Relaxed structures: TiV

Films of TiV with (001) faces were cut to different thicknesses. Each has the bulk's composition, and bare surfaces. The in-plane lattice was held at the bulk's, and all atoms relaxed.

TiV (P4/nmm), relaxed in r2SCAN+D3(BJ) (our DFT code):
{"group": "P4/nmm", "origin": 2, "cell": {"a": 3.039, "c": 6.455}, "sites": [["Ti", "2c", 0.25, 0.25, 0.8545], ["V", "2c", 0.25, 0.25, 0.4034]]}

TiV (P4/nmm), relaxed in TM (VASP):
{"group": "P4/nmm", "origin": 2, "cell": {"a": 3.061, "c": 6.49}, "sites": [["Ti", "2c", 0.25, 0.25, 0.8542], ["V", "2c", 0.25, 0.25, 0.4022]]}

The (001) surface of TiV (P4/nmm), 6.4 Å film, relaxed in r2SCAN (our DFT code):
4
Lattice="3.0617 0 0 0 3.0617 0 0 0 17.5721" pbc="T T F"
Ti 1.531 0 6.59
V 0 1.531 8.091
V 1.531 0 9.481
Ti 0 1.531 10.982

The (001) surface of TiV (P4/nmm), 6.4 Å film, relaxed in PBEsol (our DFT code):
4
Lattice="3.0271 0 0 0 3.0271 0 0 0 17.5721" pbc="T T F"
Ti 1.514 0 6.599
V 0 1.514 8.093
V 1.514 0 9.479
Ti 0 1.514 10.973

The (001) surface of TiV (P4/nmm), 6.4 Å film, relaxed in r2SCAN+D3(BJ) (our DFT code):
4
Lattice="3.04 0 0 0 3.04 0 0 0 17.5721" pbc="T T F"
Ti 1.52 0 6.583
V 0 1.52 8.09
V 1.52 0 9.482
Ti 0 1.52 10.989

The (001) surface of TiV (P4/nmm), 12.9 Å film, relaxed in r2SCAN (our DFT code):
8
Lattice="3.0617 0 0 0 3.0617 0 0 0 24.0102" pbc="T T F"
Ti 1.531 0 6.541
V 0 1.531 8.04
V 1.531 0 9.394
Ti 0 1.531 11.016
Ti 1.531 0 12.994
V 0 1.531 14.616
V 1.531 0 15.97
Ti 0 1.531 17.469

The (001) surface of TiV (P4/nmm), 12.9 Å film, relaxed in PBEsol (our DFT code):
8
Lattice="3.0271 0 0 0 3.0271 0 0 0 24.0102" pbc="T T F"
Ti 1.514 0 6.595
V 0 1.514 8.084
V 1.514 0 9.433
Ti 0 1.514 11.048
Ti 1.514 0 12.962
V 0 1.514 14.577
V 1.514 0 15.926
Ti 0 1.514 17.415

The (001) surface of TiV (P4/nmm), 12.9 Å film, relaxed in r2SCAN+D3(BJ) (our DFT code):
8
Lattice="3.04 0 0 0 3.04 0 0 0 24.0102" pbc="T T F"
Ti 1.52 0 6.557
V 0 1.52 8.063
V 1.52 0 9.416
Ti 0 1.52 11.03
Ti 1.52 0 12.98
V 0 1.52 14.594
V 1.52 0 15.947
Ti 0 1.52 17.454

The (001) surface of TiV (P4/nmm), 19.3 Å film, relaxed in r2SCAN (our DFT code):
12
Lattice="3.0617 0 0 0 3.0617 0 0 0 30.4483" pbc="T T F"
Ti 1.531 0 6.511
V 0 1.531 8.01
V 1.531 0 9.356
Ti 0 1.531 10.999
Ti 1.531 0 12.934
V 0 1.531 14.591
V 1.531 0 15.857
Ti 0 1.531 17.514
Ti 1.531 0 19.449
V 0 1.531 21.092
V 1.531 0 22.438
Ti 0 1.531 23.937

The (001) surface of TiV (P4/nmm), 19.3 Å film, relaxed in PBEsol (our DFT code):
12
Lattice="3.0271 0 0 0 3.0271 0 0 0 30.4483" pbc="T T F"
Ti 1.514 0 6.595
V 0 1.514 8.083
V 1.514 0 9.429
Ti 0 1.514 11.058
Ti 1.514 0 12.947
V 0 1.514 14.583
V 1.514 0 15.865
Ti 0 1.514 17.501
Ti 1.514 0 19.39
V 0 1.514 21.019
V 1.514 0 22.365
Ti 0 1.514 23.854

The (001) surface of TiV (P4/nmm), 19.3 Å film, relaxed in r2SCAN+D3(BJ) (our DFT code):
12
Lattice="3.04 0 0 0 3.04 0 0 0 30.4483" pbc="T T F"
Ti 1.52 0 6.553
V 0 1.52 8.059
V 1.52 0 9.406
Ti 0 1.52 11.038
Ti 1.52 0 12.948
V 0 1.52 14.591
V 1.52 0 15.858
Ti 0 1.52 17.501
Ti 1.52 0 19.41
V 0 1.52 21.042
V 1.52 0 22.39
Ti 0 1.52 23.895
